Relaxed structures: PtSi

Films of PtSi with (010) faces were cut to different thicknesses. Each has the bulk's composition, and bare surfaces. The in-plane lattice was held at the bulk's, and all atoms relaxed.

The (010) surface of PtSi (Pnma), 5.4 Å film, relaxed in PBEsol (GPAW):
12
Lattice="5.9278 0 0 0 5.5902 0 0 0 16.6076" pbc="T T F"
Si 2.576 0.998 6.552
Si 0.388 3.793 6.552
Pt 4.757 0.035 6.676
Pt 4.135 2.83 6.676
Si 5.447 1.723 8.304
Pt 1.757 2.781 8.304
Si 3.445 4.518 8.304
Pt 1.207 5.576 8.304
Pt 4.757 0.035 9.932
Pt 4.135 2.83 9.932
Si 2.576 0.998 10.056
Si 0.388 3.793 10.056
